Relaxed structures: B2AsSb

In B2AsSb, one Sb atom in 7 was replaced by Si, Ge or Sn. All runs used one cell of 28 atoms, in which the atoms and the lattice relaxed.

Si substituting for Sb in B2AsSb (R3m), 1 in 7, relaxed in PBE (VASP):
{"group": "R3", "cell": {"a": 9.355, "c": 17.46}, "sites": [["As", "3a", 0, 0, 0.7336], ["As", "9b", 0.0474, 0.8118, 0.3983], ["As", "9b", 0.1447, 0.4315, 0.7352], ["B", "3a", 0, 0, 0.3522], ["B", "3a", 0, 0, 0.8513], ["B", "9b", 0.0468, 0.809, 0.0288], ["B", "9b", 0.0498, 0.812, 0.5167], ["B", "9b", 0.1417, 0.4283, 0.3631], ["B", "9b", 0.1575, 0.4476, 0.854], ["Sb", "9b", 0.0514, 0.8087, 0.8984], ["Sb", "9b", 0.1414, 0.424, 0.2324], ["Si", "3a", 0, 0, 0.232]]}

Ge substituting for Sb in B2AsSb (R3m), 1 in 7, relaxed in PBE (VASP):
{"group": "R3", "cell": {"a": 9.376, "c": 17.499}, "sites": [["As", "3a", 0, 0, 0.2665], ["As", "9b", 0.0469, 0.236, 0.9319], ["As", "9b", 0.1447, 0.7141, 0.2679], ["B", "3a", 0, 0, 0.1488], ["B", "3a", 0, 0, 0.645], ["B", "9b", 0.0445, 0.2242, 0.8136], ["B", "9b", 0.0471, 0.2384, 0.3039], ["B", "9b", 0.1425, 0.7138, 0.6378], ["B", "9b", 0.1445, 0.7159, 0.1497], ["Ge", "3a", 0, 0, 0.7676], ["Sb", "9b", 0.0499, 0.2417, 0.4345], ["Sb", "9b", 0.1423, 0.7174, 0.7682]]}

Sn substituting for Sb in B2AsSb (R3m), 1 in 7, relaxed in PBE (VASP):
{"group": "R3", "cell": {"a": 9.437, "c": 17.629}, "sites": [["As", "3a", 0, 0, 0.5904], ["As", "9b", 0.0474, 0.8104, 0.2576], ["As", "9b", 0.1426, 0.4279, 0.5907], ["B", "3a", 0, 0, 0.2197], ["B", "3a", 0, 0, 0.7082], ["B", "9b", 0.0475, 0.8088, 0.375], ["B", "9b", 0.0481, 0.8096, 0.8862], ["B", "9b", 0.1426, 0.4281, 0.7073], ["B", "9b", 0.1429, 0.4281, 0.219], ["Sb", "9b", 0.049, 0.8098, 0.7559], ["Sb", "9b", 0.142, 0.4275, 0.0888], ["Sn", "3a", 0, 0, 0.0903]]}
